Relaxed structures: Ta2WMoS8

Shear strain was applied to Ta2WMoS8 between [010] and [100]. The strain is the decrease of the right angle between them, in hundredths of a radian. Indices refer to the conventional cell of the ordered crystal (Cm). Only the atoms relaxed in the strained cells.

Ta2WMoS8 (Cm), +1.5% shear strain between [010] and [100], relaxed in PBE+D3(BJ) (VASP):
12
Lattice="-3.2333 -0.0242 0 -0.0095 -1.2696 -5.4604 1.5246 -12.2621 0.0046" pbc="T T T"
S -1.643 -5.913 -5.359
S -0.066 -11.954 -4.898
Ta -1.693 -10.228 -4.332
Ta -1.647 -3.973 -3.846
S -0.041 -2.216 -3.29
S -1.697 -8.292 -2.826
S -0.02 -5.284 -2.577
S -1.677 -11.301 -2.124
Mo -0.07 -9.578 -1.585
W -0.027 -3.334 -1.148
S -1.653 -1.629 -0.602
S -0.077 -7.633 -0.147

Ta2WMoS8 (Cm), +3% shear strain between [010] and [100], relaxed in PBE+D3(BJ) (VASP):
12
Lattice="-3.2333 -0.0485 0 -0.0191 -1.2696 -5.4604 1.4325 -12.25 0.0046" pbc="T T T"
S -1.671 -5.922 -5.345
S -0.129 -11.957 -4.912
Ta -1.765 -10.243 -4.346
Ta -1.681 -3.982 -3.832
S -0.084 -2.213 -3.276
S -1.775 -8.308 -2.839
S -0.043 -5.281 -2.563
S -1.734 -11.316 -2.139
Mo -0.137 -9.581 -1.599
W -0.056 -3.331 -1.134
S -1.693 -1.639 -0.588
S -0.151 -7.637 -0.161

Ta2WMoS8 (Cm), +4.5% shear strain between [010] and [100], relaxed in PBE+D3(BJ) (VASP):
12
Lattice="-3.2333 -0.0727 0 -0.0286 -1.2696 -5.4604 1.3404 -12.2379 0.0046" pbc="T T T"
S -1.7 -5.929 -5.326
S -0.191 -11.961 -4.932
Ta -1.839 -10.26 -4.366
Ta -1.714 -3.989 -3.812
S -0.128 -2.209 -3.255
S -1.853 -8.325 -2.859
S -0.065 -5.276 -2.544
S -1.792 -11.332 -2.159
Mo -0.205 -9.585 -1.619
W -0.086 -3.326 -1.115
S -1.733 -1.647 -0.568
S -0.225 -7.641 -0.18
